Ca2LaTaO6 (Pmm2)

Ca2LaTaO6 was modelled from Pb2BiTaO6 (Pmm2; itself made from PbTiO3 by substitution) by replacing Bi by La, then replacing Pb by Ca.

How was it computed?
Our DFT code relaxed the cell in PBEsol, with our DFT code's soft PAW datasets, plane waves to 420 eV, Gaussian smearing of 0.02 eV. That geometry also served for the hybrid HSE06 (our DFT code) and LAK (VASP). A copy was also relaxed with the machine-learned potential SevenNet-0.

Computing times, on virtual CPUs of a shared Intel Xeon (Granite Rapids) server
Method | k-points | One run
PBEsol (our DFT code) | 7×3×5 | 33 s on 1 CPU
LAK (VASP) | 7×3×5 | not given
HSE06 (our DFT code) | 4×2×3 | 4.9 min on 1 CPU
SevenNet-0 | n/a | under 1 s on 1 CPU
One run is the wall time to compute the 10-atom cell from scratch, at fixed geometry with those k-points, plus any analysis of its bands, orbitals and charges, which differs between methods.

A machine-learned potential finds that this structure, once disturbed, distorts and gains at least 100 meV per atom.

What does the calculation predict?
Property | Method and value
Band gap (eV) | PBEsol gives 2.25, HSE06 gives 3.63, LAK gives 2.48
Formation energy (eV/atom) | PBEsol gives −2.971, SevenNet-0 gives −2.980
Volume per atom (Å³) | PBEsol gives 16.90, SevenNet-0 gives 17.58
Harmonic-mean electron mass (m_e) | PBEsol gives 0.593
Highest TO phonon at Γ (cm⁻¹) | PBEsol gives 811, SevenNet-0 gives 799

In PBEsol the gap is indirect; the valence edge is mainly O p.

What is known of its stability?
At 0 K, PBEsol finds it unstable, with imaginary vibration at the zone centre (down to 145i cm⁻¹).

Where are the atoms?
The crystal is orthorhombic, Pmm2 (No. 25), with a = 3.891 Å, b = 7.781 Å, c = 5.582 Å. Its sites are O 2h (1/2, 0.229, 0.567), 1a (0, 0, 0.538), 1c (1/2, 0, 0.116), 1b (0, 1/2, 0.535), 1d (1/2, 1/2, 0.949); Ta 1c (1/2, 0, 0.440); Ca 2g (0, 0.282, 0.781); La 1d (1/2, 1/2, 0.345). Ca has 6 O at 2.18 to 2.75 Å; La has 5 O at 2.21 to 2.44 Å; Ta has 5 O at 1.81 to 2.02 Å.